Relaxed structures: TaNbV2O10

One point defect at a time was put into TaNbV2O10: O vacancy (site 8 of 8); V vacancy (4-fold site); V vacancy (8-fold site). The perfect cell has 28 atoms. Its lattice was held, and the atoms relaxed.

TaNbV2O10 (Pm), relaxed in PBE (GPAW):
{"group": "Pm", "cell": {"a": 3.877, "b": 6.881, "c": 7.023, "beta": 90.26}, "sites": [["Nb", "1b", 0.7355, 0.5, 0.9014], ["O", "1a", 0.2287, 0, 0.7437], ["O", "1a", 0.716, 0, 0.0321], ["O", "1a", 0.7232, 0, 0.4504], ["O", "1b", 0.2138, 0.5, 0.4964], ["O", "1b", 0.2369, 0.5, 0.9602], ["O", "1b", 0.7452, 0.5, 0.1996], ["O", "2c", 0.2564, 0.2182, 0.2408], ["O", "2c", 0.7305, 0.2882, 0.7495], ["Ta", "1a", 0.7399, 0, 0.7275], ["V", "1a", 0.4776, 0, 0.2365], ["V", "1b", 0.2094, 0.5, 0.2714]]}

A neutral O vacancy (site 8 of 8) in TaNbV2O10 (Pm), 28-atom cell, spin-polarized, relaxed in PBE (GPAW):
27
Lattice="7.6835 0 1.0402 3.8417 -6.8809 0.5201 -2.8682 0 -7.4757" pbc="T T T"
O 0.021 -3.44 -6.787
O 3.862 -3.44 -6.177
Nb 1.946 -3.44 -6.099
Nb 5.675 -3.44 -5.553
O -0.132 -0.011 -5.345
O 1.782 -4.912 -5.059
O 1.782 -1.969 -5.059
Ta 5.57 -6.866 -4.458
O 5.583 -4.878 -4.464
O 5.583 -2.003 -4.464
Ta 5.57 -0.015 -4.458
O 7.551 -6.87 -4.305
O 1.51 -0.004 -3.037
O 7.312 -3.44 -2.523
O 9.193 -6.876 -1.997
O 3.15 -5.259 -1.52
O 3.15 -1.622 -1.52
V 2.251 -0.057 -1.442
V 3.127 -3.44 -1.163
V 7.037 -3.44 -0.965
O 6.929 -5.484 -0.781
O 6.929 -1.397 -0.781
O 5.044 -3.44 -0.609
V 9.935 -6.824 -0.401
O 8.824 -3.44 -0.08
O 1.174 -0.117 -0.094
O 8.857 -6.764 0.946

A neutral V vacancy (4-fold site) in TaNbV2O10 (Pm), 28-atom cell, spin-polarized, relaxed in PBE (GPAW):
27
Lattice="7.6835 0 1.0402 3.8417 -6.8809 0.5201 -2.8682 0 -7.4757" pbc="T T T"
O -0.04 -3.687 -6.859
O 2.971 0 -6.48
O 3.802 -3.194 -6.338
Nb 1.814 -3.421 -6.214
Nb 5.656 -3.459 -5.693
O 3.572 0 -5.281
O 1.815 -4.887 -5.165
O 1.572 -1.884 -5.189
O -0.326 0 -4.763
O 5.414 -4.996 -4.669
Ta 1.526 0 -4.669
O 5.656 -1.994 -4.645
Ta 5.585 0 -4.382
O 3.393 -2.637 -2.866
O 4.553 0 -2.946
O 1.773 0 -2.848
O 7.234 -4.244 -2.346
O 3.088 -5.012 -2.07
V 3.146 -3.529 -1.457
O 6.929 -1.869 -1.55
V 2.584 0 -1.198
V 6.987 -3.352 -0.937
O 3.434 -1.415 -0.773
O 5.005 -3.641 -0.67
O 7.275 -5.466 -0.252
O 8.847 -3.24 -0.15
O 1.298 0 -0.072

A neutral V vacancy (8-fold site) in TaNbV2O10 (Pm), 28-atom cell, spin-polarized, relaxed in PBE (GPAW) (doubtful: the result may have an error that comes from the set-up or the analysis):
27
Lattice="7.6835 0 1.0402 3.8417 -6.8809 0.5201 -2.8682 0 -7.4757" pbc="T T T"
O 0.375 -3.44 -6.569
Nb 6.224 -3.44 -5.801
Nb 1.977 -3.44 -5.546
O -0.176 -0.252 -5.244
O 5.53 -4.928 -5.014
O 5.53 -1.953 -5.014
Ta 1.68 -0.004 -4.938
O 2.076 -4.962 -4.523
O 2.076 -1.918 -4.523
O 7.508 -6.629 -4.204
Ta 9.363 -6.877 -3.898
O 4.056 -3.44 -2.785
O 7.501 -3.44 -2.596
O 5.226 -6.497 -2.535
O 5.226 -0.383 -2.535
O 4.598 -3.44 -1.707
O 2.782 -5.8 -1.174
O 2.782 -1.081 -1.174
V 7.343 -3.44 -0.988
V 5.847 -6.57 -0.848
O 7.007 -5.257 -0.811
O 7.007 -1.624 -0.811
V 5.847 -0.311 -0.848
O 8.929 -3.44 -0.217
O 4.856 -6.358 0.597
O 4.856 -0.523 0.597
O 6.261 -3.44 0.811
